Relaxed structures: RbCrS2

Biaxial strain was applied to RbCrS2 in the (10-10) plane. Positive strain is tensile. Indices refer to the conventional cell of the ordered crystal (R3m). The atoms and the rest of the lattice relaxed, so that the only stress is the imposed one.

RbCrS2 (R3m), spin-polarized, relaxed in MS-PBEl (VASP):
{"group": "R3m", "cell": {"a": 3.697, "c": 22.548}, "sites": [["Cr", "3a", 0, 0, 0.1682], ["Rb", "3a", 0, 0, 0.9999], ["S", "3a", 0, 0, 0.5568], ["S", "3a", 0, 0, 0.7791]]}

RbCrS2 (R3m), spin-polarized, relaxed in PBEsol0 (our DFT code):
{"group": "R3m", "cell": {"a": 3.619, "c": 22.049}, "sites": [["Cr", "3a", 0, 0, 0.8318], ["Rb", "3a", 0, 0, 0.0002], ["S", "3a", 0, 0, 0.2218], ["S", "3a", 0, 0, 0.4422]]}

RbCrS2 (R3m), spin-polarized, relaxed in LDA (SIESTA):
{"group": "R3m", "cell": {"a": 3.577, "c": 21.62}, "sites": [["Cr", "3a", 0, 0, 0.8315], ["Rb", "3a", 0, 0, 0.0005], ["S", "3a", 0, 0, 0.2216], ["S", "3a", 0, 0, 0.4424]]}

RbCrS2 (R3m), -2% biaxial strain in the (10-10) plane, spin-polarized, relaxed in HSE06 (our DFT code):
{"group": "Cm", "cell": {"a": 6.421, "b": 3.591, "c": 7.602, "beta": 106.46}, "sites": [["Cr", "2a", 0.3302, 0.5, 0.4954], ["Rb", "2a", 0.0049, 0, 0.0006], ["S", "2a", 0.2191, 0, 0.6664], ["S", "2a", 0.4418, 0, 0.3256]]}

RbCrS2 (R3m), -2% biaxial strain in the (10-10) plane, spin-polarized, relaxed in PBEsol (our DFT code):
{"group": "Cm", "cell": {"a": 6.365, "b": 3.552, "c": 7.466, "beta": 106.66}, "sites": [["Cr", "2a", 0.1701, 0, 0.5054], ["Rb", "2a", 0.4945, 0.5, 0.9985], ["S", "2a", 0.0577, 0.5, 0.6731], ["S", "2a", 0.2817, 0.5, 0.335]]}

RbCrS2 (R3m), -2% biaxial strain in the (10-10) plane, spin-polarized, relaxed in r2SCAN (our DFT code):
{"group": "Cm", "cell": {"a": 6.427, "b": 3.591, "c": 7.612, "beta": 106.45}, "sites": [["Cr", "2a", 0.3301, 0.5, 0.4952], ["Rb", "2a", 0.0051, 0, 0.0007], ["S", "2a", 0.2192, 0, 0.6668], ["S", "2a", 0.4416, 0, 0.3253]]}

RbCrS2 (R3m), -2% biaxial strain in the (10-10) plane, spin-polarized, relaxed in MS-PBEl (VASP):
{"group": "Cm", "cell": {"a": 6.478, "b": 3.623, "c": 7.678, "beta": 106.42}, "sites": [["Cr", "2a", 0.1697, 0, 0.5048], ["Rb", "2a", 0.4952, 0.5, 0.9993], ["S", "2a", 0.0576, 0.5, 0.6723], ["S", "2a", 0.2815, 0.5, 0.3356]]}

RbCrS2 (R3m), -2% biaxial strain in the (10-10) plane, spin-polarized, relaxed in PBEsol0 (our DFT code):
{"group": "Cm", "cell": {"a": 6.348, "b": 3.547, "c": 7.512, "beta": 106.5}, "sites": [["Cr", "2a", 0.3302, 0.5, 0.4953], ["Rb", "2a", 0.0051, 0, 0.0008], ["S", "2a", 0.2191, 0, 0.6671], ["S", "2a", 0.4417, 0, 0.3248]]}

RbCrS2 (R3m), -2% biaxial strain in the (10-10) plane, spin-polarized, relaxed in LDA (SIESTA):
{"group": "Cm", "cell": {"a": 6.294, "b": 3.505, "c": 7.375, "beta": 106.71}, "sites": [["Cr", "2a", 0.1703, 0, 0.5057], ["Rb", "2a", 0.4941, 0.5, 0.9982], ["S", "2a", 0.058, 0.5, 0.6743], ["S", "2a", 0.2816, 0.5, 0.3338]]}

RbCrS2 (R3m), -1% biaxial strain in the (10-10) plane, spin-polarized, relaxed in HSE06 (our DFT code):
{"group": "Cm", "cell": {"a": 6.383, "b": 3.627, "c": 7.667, "beta": 106.16}, "sites": [["Cr", "2a", 0.169, 0, 0.5045], ["Rb", "2a", 0.4975, 0.5, 0.9994], ["S", "2a", 0.0579, 0.5, 0.6734], ["S", "2a", 0.2797, 0.5, 0.3346]]}

RbCrS2 (R3m), -1% biaxial strain in the (10-10) plane, spin-polarized, relaxed in PBEsol (our DFT code):
{"group": "Cm", "cell": {"a": 6.32, "b": 3.588, "c": 7.529, "beta": 106.32}, "sites": [["Cr", "2a", 0.3308, 0.5, 0.4947], ["Rb", "2a", 0.003, 0, 0.0014], ["S", "2a", 0.2197, 0, 0.6642], ["S", "2a", 0.4426, 0, 0.3277]]}

RbCrS2 (R3m), -1% biaxial strain in the (10-10) plane, spin-polarized, relaxed in r2SCAN (our DFT code):
{"group": "Cm", "cell": {"a": 6.386, "b": 3.628, "c": 7.678, "beta": 106.14}, "sites": [["Cr", "2a", 0.3309, 0.5, 0.4953], ["Rb", "2a", 0.0026, 0, 0.0006], ["S", "2a", 0.2205, 0, 0.666], ["S", "2a", 0.4419, 0, 0.3262]]}

RbCrS2 (R3m), -1% biaxial strain in the (10-10) plane, spin-polarized, relaxed in MS-PBEl (VASP):
{"group": "Cm", "cell": {"a": 6.439, "b": 3.66, "c": 7.745, "beta": 106.13}, "sites": [["Cr", "2a", 0.1689, 0, 0.5047], ["Rb", "2a", 0.4976, 0.5, 0.9993], ["S", "2a", 0.0572, 0.5, 0.6714], ["S", "2a", 0.2803, 0.5, 0.3365]]}

RbCrS2 (R3m), -1% biaxial strain in the (10-10) plane, spin-polarized, relaxed in PBEsol0 (our DFT code):
{"group": "Cm", "cell": {"a": 6.307, "b": 3.583, "c": 7.576, "beta": 106.18}, "sites": [["Cr", "2a", 0.331, 0.5, 0.4954], ["Rb", "2a", 0.0026, 0, 0.0007], ["S", "2a", 0.2204, 0, 0.6662], ["S", "2a", 0.442, 0, 0.3258]]}

RbCrS2 (R3m), -1% biaxial strain in the (10-10) plane, spin-polarized, relaxed in LDA (SIESTA):
{"group": "Cm", "cell": {"a": 6.244, "b": 3.541, "c": 7.436, "beta": 106.35}, "sites": [["Cr", "2a", 0.3306, 0.5, 0.4945], ["Rb", "2a", 0.0032, 0, 0.0017], ["S", "2a", 0.22, 0, 0.6654], ["S", "2a", 0.4422, 0, 0.3264]]}

RbCrS2 (R3m), +1% biaxial strain in the (10-10) plane, spin-polarized, relaxed in HSE06 (our DFT code):
{"group": "Cm", "cell": {"a": 6.311, "b": 3.701, "c": 7.801, "beta": 105.6}, "sites": [["Cr", "2a", 0.3326, 0.5, 0.4956], ["Rb", "2a", 0.4978, 0.5, 0.0004], ["S", "2a", 0.2227, 0, 0.6635], ["S", "2a", 0.4429, 0, 0.3284]]}

RbCrS2 (R3m), +1% biaxial strain in the (10-10) plane, spin-polarized, relaxed in PBEsol (our DFT code):
{"group": "Cm", "cell": {"a": 6.238, "b": 3.661, "c": 7.657, "beta": 105.69}, "sites": [["Cr", "2a", 0.3325, 0.5, 0.495], ["Rb", "2a", 0.4979, 0.5, 0.0012], ["S", "2a", 0.2225, 0, 0.6624], ["S", "2a", 0.4432, 0, 0.3294]]}

RbCrS2 (R3m), +1% biaxial strain in the (10-10) plane, spin-polarized, relaxed in r2SCAN (our DFT code):
{"group": "Cm", "cell": {"a": 6.311, "b": 3.701, "c": 7.811, "beta": 105.58}, "sites": [["Cr", "2a", 0.3326, 0.5, 0.4955], ["Rb", "2a", 0.4977, 0.5, 0.0005], ["S", "2a", 0.2229, 0, 0.6642], ["S", "2a", 0.4428, 0, 0.3279]]}

RbCrS2 (R3m), +1% biaxial strain in the (10-10) plane, spin-polarized, relaxed in MS-PBEl (VASP):
{"group": "Cm", "cell": {"a": 6.371, "b": 3.734, "c": 7.881, "beta": 105.59}, "sites": [["Cr", "2a", 0.3326, 0.5, 0.4955], ["Rb", "2a", 0.4978, 0.5, 0.0005], ["S", "2a", 0.2219, 0, 0.6616], ["S", "2a", 0.4436, 0, 0.3304]]}

RbCrS2 (R3m), +1% biaxial strain in the (10-10) plane, spin-polarized, relaxed in PBEsol0 (our DFT code):
{"group": "Cm", "cell": {"a": 6.232, "b": 3.656, "c": 7.706, "beta": 105.58}, "sites": [["Cr", "2a", 0.3326, 0.5, 0.4955], ["Rb", "2a", 0.4977, 0.5, 0.0005], ["S", "2a", 0.2231, 0, 0.6643], ["S", "2a", 0.4425, 0, 0.3276]]}

RbCrS2 (R3m), +1% biaxial strain in the (10-10) plane, spin-polarized, relaxed in LDA (SIESTA):
{"group": "Cm", "cell": {"a": 6.151, "b": 3.613, "c": 7.559, "beta": 105.64}, "sites": [["Cr", "2a", 0.3325, 0.5, 0.4948], ["Rb", "2a", 0.4976, 0.5, 0.0012], ["S", "2a", 0.2231, 0, 0.6639], ["S", "2a", 0.4427, 0, 0.328]]}

RbCrS2 (R3m), +2% biaxial strain in the (10-10) plane, spin-polarized, relaxed in HSE06 (our DFT code):
{"group": "Cm", "cell": {"a": 6.279, "b": 3.737, "c": 7.868, "beta": 105.34}, "sites": [["Cr", "2a", 0.3334, 0.5, 0.4956], ["Rb", "2a", 0.4954, 0.5, 0.0004], ["S", "2a", 0.2238, 0, 0.6625], ["S", "2a", 0.4433, 0, 0.3294]]}

RbCrS2 (R3m), +2% biaxial strain in the (10-10) plane, spin-polarized, relaxed in PBEsol (our DFT code):
{"group": "Cm", "cell": {"a": 6.2, "b": 3.697, "c": 7.721, "beta": 105.39}, "sites": [["Cr", "2a", 0.3333, 0.5, 0.495], ["Rb", "2a", 0.4954, 0.5, 0.0012], ["S", "2a", 0.2238, 0, 0.6615], ["S", "2a", 0.4435, 0, 0.3303]]}

RbCrS2 (R3m), +2% biaxial strain in the (10-10) plane, spin-polarized, relaxed in r2SCAN (our DFT code):
{"group": "Cm", "cell": {"a": 6.276, "b": 3.738, "c": 7.879, "beta": 105.32}, "sites": [["Cr", "2a", 0.3335, 0.5, 0.4955], ["Rb", "2a", 0.4952, 0.5, 0.0004], ["S", "2a", 0.2241, 0, 0.6633], ["S", "2a", 0.4432, 0, 0.3288]]}

RbCrS2 (R3m), +2% biaxial strain in the (10-10) plane, spin-polarized, relaxed in MS-PBEl (VASP):
{"group": "Cm", "cell": {"a": 6.34, "b": 3.771, "c": 7.949, "beta": 105.35}, "sites": [["Cr", "2a", 0.3332, 0.5, 0.4955], ["Rb", "2a", 0.4957, 0.5, 0.0005], ["S", "2a", 0.2229, 0, 0.6606], ["S", "2a", 0.4441, 0, 0.3313]]}

RbCrS2 (R3m), +2% biaxial strain in the (10-10) plane, spin-polarized, relaxed in PBEsol0 (our DFT code):
{"group": "Cm", "cell": {"a": 6.198, "b": 3.692, "c": 7.772, "beta": 105.3}, "sites": [["Cr", "2a", 0.3335, 0.5, 0.4956], ["Rb", "2a", 0.4953, 0.5, 0.0005], ["S", "2a", 0.2244, 0, 0.6634], ["S", "2a", 0.4429, 0, 0.3286]]}

RbCrS2 (R3m), +2% biaxial strain in the (10-10) plane, spin-polarized, relaxed in LDA (SIESTA):
{"group": "Cm", "cell": {"a": 6.108, "b": 3.649, "c": 7.622, "beta": 105.31}, "sites": [["Cr", "2a", 0.3334, 0.5, 0.495], ["Rb", "2a", 0.495, 0.5, 0.001], ["S", "2a", 0.2247, 0, 0.6631], ["S", "2a", 0.443, 0, 0.3289]]}

RbCrS2 (R3m), +2% biaxial strain in the (10-10) plane, other dimensions held, spin-polarized, relaxed in HSE06 (our DFT code):
{"group": "Cm", "cell": {"a": 6.346, "b": 3.737, "c": 7.877, "beta": 105.58}, "sites": [["Cr", "2a", 0.3329, 0.5, 0.4956], ["Rb", "2a", 0.4972, 0.5, 0.0006], ["S", "2a", 0.2226, 0, 0.6618], ["S", "2a", 0.4434, 0, 0.33]]}

RbCrS2 (R3m), +2% biaxial strain in the (10-10) plane, other dimensions held, spin-polarized, relaxed in PBEsol (our DFT code):
{"group": "Cm", "cell": {"a": 6.278, "b": 3.697, "c": 7.733, "beta": 105.7}, "sites": [["Cr", "2a", 0.3327, 0.5, 0.495], ["Rb", "2a", 0.4974, 0.5, 0.0014], ["S", "2a", 0.2223, 0, 0.6605], ["S", "2a", 0.4436, 0, 0.3311]]}

RbCrS2 (R3m), +2% biaxial strain in the (10-10) plane, other dimensions held, spin-polarized, relaxed in r2SCAN (our DFT code):
{"group": "Cm", "cell": {"a": 6.347, "b": 3.738, "c": 7.888, "beta": 105.56}, "sites": [["Cr", "2a", 0.3328, 0.5, 0.4955], ["Rb", "2a", 0.4972, 0.5, 0.0006], ["S", "2a", 0.2228, 0, 0.6626], ["S", "2a", 0.4432, 0, 0.3294]]}

RbCrS2 (R3m), +2% biaxial strain in the (10-10) plane, other dimensions held, spin-polarized, relaxed in MS-PBEl (VASP):
{"group": "Cm", "cell": {"a": 6.404, "b": 3.771, "c": 7.957, "beta": 105.56}, "sites": [["Cr", "2a", 0.3329, 0.5, 0.4955], ["Rb", "2a", 0.4971, 0.5, 0.0006], ["S", "2a", 0.2218, 0, 0.66], ["S", "2a", 0.4442, 0, 0.3319]]}

RbCrS2 (R3m), +2% biaxial strain in the (10-10) plane, other dimensions held, spin-polarized, relaxed in PBEsol0 (our DFT code):
{"group": "Cm", "cell": {"a": 6.269, "b": 3.692, "c": 7.783, "beta": 105.58}, "sites": [["Cr", "2a", 0.3329, 0.5, 0.4955], ["Rb", "2a", 0.4972, 0.5, 0.0006], ["S", "2a", 0.223, 0, 0.6626], ["S", "2a", 0.443, 0, 0.3292]]}

RbCrS2 (R3m), +2% biaxial strain in the (10-10) plane, other dimensions held, spin-polarized, relaxed in LDA (SIESTA):
{"group": "Cm", "cell": {"a": 6.195, "b": 3.649, "c": 7.636, "beta": 105.69}, "sites": [["Cr", "2a", 0.3327, 0.5, 0.495], ["Rb", "2a", 0.4973, 0.5, 0.0012], ["S", "2a", 0.2229, 0, 0.6621], ["S", "2a", 0.4431, 0, 0.3298]]}
